Relaxed structures: ZnAlNO

In ZnAlNO, every Al atom was replaced by Ga or In. Each began in the structure of ZnAlNO, and the atoms and the lattice relaxed within its symmetry.

ZnAlNO (Pmc21), relaxed in r2SCAN (VASP):
{"group": "Pmc2_1", "cell": {"a": 3.146, "b": 5.519, "c": 5.089}, "sites": [["Al", "2b", 0.5, 0.3356, 0.5136], ["N", "2a", 0, 0.1906, 0.6157], ["O", "2b", 0.5, 0.3612, 0.1557], ["Zn", "2a", 0, 0.15, 0.0008]]}

ZnAlNO (Pmc21), relaxed in vdW-DF3-opt1 (Quantum ESPRESSO):
{"group": "Pmc2_1", "cell": {"a": 3.158, "b": 5.508, "c": 5.108}, "sites": [["Al", "2b", 0.5, 0.3347, 0.5135], ["N", "2a", 0, 0.1885, 0.6183], ["O", "2b", 0.5, 0.3588, 0.1546], ["Zn", "2a", 0, 0.1496, 0.9994]]}

ZnGaNO (Pmc21), relaxed in r2SCAN (VASP):
{"group": "Pmc2_1", "cell": {"a": 3.209, "b": 5.606, "c": 5.212}, "sites": [["Ga", "2b", 0.5, 0.3291, 0.516], ["N", "2a", 0, 0.1821, 0.6235], ["O", "2b", 0.5, 0.3475, 0.144], ["Zn", "2a", 0, 0.1529, 0.0023]]}

ZnGaNO (Pmc21), relaxed in vdW-DF3-opt1 (Quantum ESPRESSO):
{"group": "Pmc2_1", "cell": {"a": 3.202, "b": 5.585, "c": 5.214}, "sites": [["Ga", "2b", 0.5, 0.3286, 0.5157], ["N", "2a", 0, 0.1808, 0.625], ["O", "2b", 0.5, 0.3461, 0.1435], ["Zn", "2a", 0, 0.1529, 0.0016]]}

ZnInNO (Pmc21), relaxed in r2SCAN (VASP):
{"group": "Pmc2_1", "cell": {"a": 3.486, "b": 5.808, "c": 5.486}, "sites": [["In", "2b", 0.5, 0.3176, 0.515], ["N", "2a", 0, 0.1621, 0.6444], ["O", "2b", 0.5, 0.3262, 0.1223], ["Zn", "2a", 0, 0.1527, 0.004]]}

ZnInNO (Pmc21), relaxed in PBEsol (VASP):
{"group": "Pmc2_1", "cell": {"a": 3.475, "b": 5.796, "c": 5.475}, "sites": [["In", "2b", 0.5, 0.3176, 0.5149], ["N", "2a", 0, 0.1613, 0.645], ["O", "2b", 0.5, 0.3255, 0.1218], ["Zn", "2a", 0, 0.1527, 0.0041]]}

ZnInNO (Pmc21), relaxed in vdW-DF3-opt1 (Quantum ESPRESSO):
{"group": "Pmc2_1", "cell": {"a": 3.469, "b": 5.792, "c": 5.482}, "sites": [["In", "2b", 0.5, 0.3178, 0.5142], ["N", "2a", 0, 0.1602, 0.646], ["O", "2b", 0.5, 0.325, 0.1214], ["Zn", "2a", 0, 0.1531, 0.0042]]}

ZnGaNO (Pmc21), held on the lattice of ZnAlNO, relaxed in r2SCAN (VASP):
{"group": "Pmc2_1", "cell": {"a": 3.146, "b": 5.519, "c": 5.089}, "sites": [["Ga", "2b", 0.5, 0.3285, 0.5153], ["N", "2a", 0, 0.1815, 0.6241], ["O", "2b", 0.5, 0.3471, 0.1412], ["Zn", "2a", 0, 0.1533, 0.0051]]}

ZnGaNO (Pmc21), held on the lattice of ZnAlNO, relaxed in PBEsol (VASP):
{"group": "Pmc2_1", "cell": {"a": 3.151, "b": 5.503, "c": 5.102}, "sites": [["Ga", "2b", 0.5, 0.3286, 0.5156], ["N", "2a", 0, 0.182, 0.6247], ["O", "2b", 0.5, 0.3458, 0.1418], ["Zn", "2a", 0, 0.1524, 0.0037]]}

ZnGaNO (Pmc21), held on the lattice of ZnAlNO, relaxed in vdW-DF3-opt1 (Quantum ESPRESSO):
{"group": "Pmc2_1", "cell": {"a": 3.158, "b": 5.508, "c": 5.108}, "sites": [["Ga", "2b", 0.5, 0.3288, 0.5153], ["N", "2a", 0, 0.1815, 0.6254], ["O", "2b", 0.5, 0.345, 0.1412], ["Zn", "2a", 0, 0.1526, 0.0039]]}
